Relaxed structures: Mo3Ni2N

In Mo3Ni2N, one N atom in 4 was replaced by C, O or S. All runs used one cell of 24 atoms, in which the atoms and the lattice relaxed.

Mo3Ni2N (P4132), relaxed in r2SCAN+rVV10:
{"group": "P4_132", "cell": {"a": 6.594}, "sites": [["Mo", "12d", 0.0497, 0.875, 0.7003], ["N", "4a", 0.125, 0.625, 0.875], ["Ni", "8c", 0.0665, 0.0665, 0.0665]]}

Mo3Ni2N (P4132), relaxed in HSE06:
{"group": "P4_132", "cell": {"a": 6.572}, "sites": [["Mo", "12d", 0.0495, 0.875, 0.7005], ["N", "4a", 0.125, 0.625, 0.875], ["Ni", "8c", 0.0657, 0.0657, 0.0657]]}

Mo3Ni2N (P4132), relaxed in HSEsol:
{"group": "P4_132", "cell": {"a": 6.53}, "sites": [["Mo", "12d", 0.0496, 0.875, 0.7004], ["N", "4a", 0.125, 0.625, 0.875], ["Ni", "8c", 0.0657, 0.0657, 0.0657]]}

C substituting for N in Mo3Ni2N (P4132), 1 in 4, relaxed in r2SCAN:
{"group": "R32", "cell": {"a": 9.367, "c": 11.451}, "sites": [["C", "3a", 0, 0, 0], ["Mo", "9d", 0, 0.4234, 0], ["Mo", "9e", 0, 0.8254, 0.5], ["Mo", "18f", 0.057, 0.191, 0.1176], ["N", "9e", 0, 0.2481, 0.5], ["Ni", "6c", 0, 0, 0.3083], ["Ni", "18f", 0.0453, 0.5899, 0.3973]]}

C substituting for N in Mo3Ni2N (P4132), 1 in 4, relaxed in PBEsol:
{"group": "R32", "cell": {"a": 9.319, "c": 11.392}, "sites": [["C", "3a", 0, 0, 0], ["Mo", "9d", 0, 0.4232, 0], ["Mo", "9e", 0, 0.8258, 0.5], ["Mo", "18f", 0.0574, 0.1914, 0.1174], ["N", "9e", 0, 0.2483, 0.5], ["Ni", "6c", 0, 0, 0.3086], ["Ni", "18f", 0.045, 0.5892, 0.3971]]}

C substituting for N in Mo3Ni2N (P4132), 1 in 4, relaxed in r2SCAN+rVV10:
{"group": "R32", "cell": {"a": 9.345, "c": 11.425}, "sites": [["C", "3a", 0, 0, 0], ["Mo", "9d", 0, 0.4235, 0], ["Mo", "9e", 0, 0.8253, 0.5], ["Mo", "18f", 0.057, 0.191, 0.1176], ["N", "9e", 0, 0.2481, 0.5], ["Ni", "6c", 0, 0, 0.3084], ["Ni", "18f", 0.0452, 0.5896, 0.3972]]}

C substituting for N in Mo3Ni2N (P4132), 1 in 4, relaxed in HSE06:
{"group": "R32", "cell": {"a": 9.314, "c": 11.392}, "sites": [["C", "3a", 0, 0, 0], ["Mo", "9d", 0, 0.4234, 0], ["Mo", "9e", 0, 0.8253, 0.5], ["Mo", "18f", 0.0567, 0.191, 0.1177], ["N", "9e", 0, 0.248, 0.5], ["Ni", "6c", 0, 0, 0.3091], ["Ni", "18f", 0.0446, 0.5886, 0.397]]}

O substituting for N in Mo3Ni2N (P4132), 1 in 4, relaxed in r2SCAN:
{"group": "R32", "cell": {"a": 9.342, "c": 11.469}, "sites": [["Mo", "9d", 0, 0.426, 0], ["Mo", "9e", 0, 0.8248, 0.5], ["Mo", "18f", 0.0599, 0.1944, 0.1174], ["N", "9e", 0, 0.2506, 0.5], ["Ni", "6c", 0, 0, 0.3081], ["Ni", "18f", 0.0423, 0.5869, 0.3969], ["O", "3a", 0, 0, 0]]}

O substituting for N in Mo3Ni2N (P4132), 1 in 4, relaxed in PBEsol:
{"group": "R32", "cell": {"a": 9.294, "c": 11.407}, "sites": [["Mo", "9d", 0, 0.4255, 0], ["Mo", "9e", 0, 0.8252, 0.5], ["Mo", "18f", 0.0592, 0.1942, 0.117], ["N", "9e", 0, 0.2505, 0.5], ["Ni", "6c", 0, 0, 0.3085], ["Ni", "18f", 0.0423, 0.5867, 0.3968], ["O", "3a", 0, 0, 0]]}

O substituting for N in Mo3Ni2N (P4132), 1 in 4, relaxed in r2SCAN+rVV10:
{"group": "R32", "cell": {"a": 9.32, "c": 11.442}, "sites": [["Mo", "9d", 0, 0.4261, 0], ["Mo", "9e", 0, 0.8247, 0.5], ["Mo", "18f", 0.0598, 0.1943, 0.1174], ["N", "9e", 0, 0.2506, 0.5], ["Ni", "6c", 0, 0, 0.3083], ["Ni", "18f", 0.0422, 0.5867, 0.3969], ["O", "3a", 0, 0, 0]]}

O substituting for N in Mo3Ni2N (P4132), 1 in 4, relaxed in HSE06:
{"group": "R32", "cell": {"a": 9.289, "c": 11.405}, "sites": [["Mo", "9d", 0, 0.4262, 0], ["Mo", "9e", 0, 0.8245, 0.5], ["Mo", "18f", 0.0601, 0.1945, 0.1175], ["N", "9e", 0, 0.2505, 0.5], ["Ni", "6c", 0, 0, 0.3093], ["Ni", "18f", 0.0417, 0.5855, 0.3967], ["O", "3a", 0, 0, 0]]}

S substituting for N in Mo3Ni2N (P4132), 1 in 4, relaxed in r2SCAN:
{"group": "R32", "cell": {"a": 9.458, "c": 11.662}, "sites": [["Mo", "9d", 0, 0.4233, 0], ["Mo", "9e", 0, 0.825, 0.5], ["Mo", "18f", 0.0544, 0.1981, 0.1279], ["N", "9e", 0, 0.2416, 0.5], ["Ni", "6c", 0, 0, 0.3092], ["Ni", "18f", 0.0446, 0.5897, 0.397], ["S", "3a", 0, 0, 0]]}

S substituting for N in Mo3Ni2N (P4132), 1 in 4, relaxed in PBEsol:
{"group": "R32", "cell": {"a": 9.408, "c": 11.6}, "sites": [["Mo", "9d", 0, 0.4229, 0], ["Mo", "9e", 0, 0.8254, 0.5], ["Mo", "18f", 0.0545, 0.1982, 0.1278], ["N", "9e", 0, 0.242, 0.5], ["Ni", "6c", 0, 0, 0.3099], ["Ni", "18f", 0.044, 0.5889, 0.3967], ["S", "3a", 0, 0, 0]]}

S substituting for N in Mo3Ni2N (P4132), 1 in 4, relaxed in r2SCAN+rVV10:
{"group": "R32", "cell": {"a": 9.436, "c": 11.633}, "sites": [["Mo", "9d", 0, 0.4234, 0], ["Mo", "9e", 0, 0.8248, 0.5], ["Mo", "18f", 0.0543, 0.1979, 0.128], ["N", "9e", 0, 0.2416, 0.5], ["Ni", "6c", 0, 0, 0.3094], ["Ni", "18f", 0.0443, 0.5894, 0.3969], ["S", "3a", 0, 0, 0]]}

S substituting for N in Mo3Ni2N (P4132), 1 in 4, relaxed in HSE06:
{"group": "R32", "cell": {"a": 9.406, "c": 11.596}, "sites": [["Mo", "9d", 0, 0.4234, 0], ["Mo", "9e", 0, 0.8252, 0.5], ["Mo", "18f", 0.0555, 0.199, 0.1279], ["N", "9e", 0, 0.2415, 0.5], ["Ni", "6c", 0, 0, 0.3098], ["Ni", "18f", 0.0432, 0.5874, 0.3965], ["S", "3a", 0, 0, 0]]}

S substituting for N in Mo3Ni2N (P4132), 1 in 4, relaxed in HSEsol:
{"group": "R32", "cell": {"a": 9.345, "c": 11.517}, "sites": [["Mo", "9d", 0, 0.4233, 0], ["Mo", "9e", 0, 0.825, 0.5], ["Mo", "18f", 0.0552, 0.1986, 0.128], ["N", "9e", 0, 0.2415, 0.5], ["Ni", "6c", 0, 0, 0.3099], ["Ni", "18f", 0.0432, 0.5875, 0.3964], ["S", "3a", 0, 0, 0]]}
